Relaxed structures: Cr2CoGa

In Cr2CoGa, every Ga atom was replaced by Tl or Pb. Each began in the structure of Cr2CoGa, and the atoms and the lattice relaxed within its symmetry.

Cr2CoPb (Fm-3m), held on the lattice of Cr2CoGa, spin-polarized, relaxed in PBE (Quantum ESPRESSO):
{"group": "Fm-3m", "cell": {"a": 5.91}, "sites": [["Co", "4a", 0, 0, 0], ["Cr", "8c", 0.25, 0.25, 0.25], ["Pb", "4b", 0, 0, 0.5]]}
